Trigonal Ta2V3Mo from first principles

This crystal was built from Ta2V3W (R-3m) by replacing W by Mo.

How was it computed?
Structure relaxed by r2SCAN in our DFT code. Relaxed separately: the hybrid HSE06 (our DFT code).

Computing times, on virtual CPUs of a shared AMD EPYC server
Method | k-points | One run
r2SCAN (our DFT code) | 8×8×8 | 40 s on 1 CPU
OFR2 (VASP) | 8×8×8 | not given
revTPSS (VASP) | 8×8×8 | not given
HSE12s (our DFT code) | 7×7×7 | 40 s on 4 CPUs
HSE06 (our DFT code) | 7×7×7 | 42 s on 4 CPUs
One run is the wall time to compute the 6-atom cell from scratch, at fixed geometry with those k-points, plus any analysis of its bands, orbitals and charges, which differs between methods.

The plasma energy is the unscreened one, from the bands' slopes on the Fermi surface, which was sampled on a fine grid of its own, and not on the k-mesh. It is not the plasmon's energy, which is shifted by transitions between bands. Among metals that have been measured, Drude fits to optical data mostly come within 10% of such values for simple and noble metals. They are up to about 40% lower for transition metals and their compounds, and lower still for strongly correlated ones. The mean over directions is a root mean square. Spin-orbit coupling can matter with Ta: in tests on metals with 5d elements, it lowered the plasma energy by 5% typically and 17% at most. The resistivity is only the part that phonons cause in a perfect, ordered crystal, by the Boltzmann equation with harmonic phonons and no thermal expansion. In tests, half of 74 compounds measured 1.1 to 2 times r2SCAN's value, or 1.2 to 2.1 times PBEsol's, in part from their defects. A quarter measured more, carbides often several times as much, and a few about a third less than was computed. Spin-orbit coupling is left out, and can matter with Ta: in tests with Ta, W, Re, Ir and Pt, leaving it out put the resistivity 4 to 36% low. The mean over directions is the inverse of the mean conductivity, and is near a polycrystal's value. HSE06 tends to make a metal's bands too wide and its moments too large, so a GGA is often nearer to measurement.

Where are the atoms?
The crystal is trigonal (R-3m). Its primitive cell in POSCAR format:
Ta2V3Mo
1.0
2.5486 1.4714 4.1124
-2.5486 1.4714 4.1124
0 -2.9429 4.1124
V Ta Mo
3 2 1
Direct
0 0 0.5
0.5 0 0
0 0.5 0
0.3756 0.3756 0.3756
0.6244 0.6244 0.6244
0 0 0

What does the calculation predict?
Formation energy (eV/atom): r2SCAN gives −0.179, HSE06 gives −0.241
Volume per atom (Å³): r2SCAN gives 15.42, HSE06 gives 15.26
Resistivity from phonons at 300 K (mean over directions), in μΩ cm: r2SCAN gives 14.4
Drude plasma energy (mean over directions), in eV: r2SCAN gives 3.28

It has no band gap in r2SCAN. It has none in HSE12s or HSE06 either. PBEsol in our DFT code disagrees on the resistivity from phonons at 300 K (mean over directions), giving 19.5 μΩ cm.

What is known of its stability?
At 0 K, r2SCAN finds no imaginary vibration in a supercell of 48 atoms.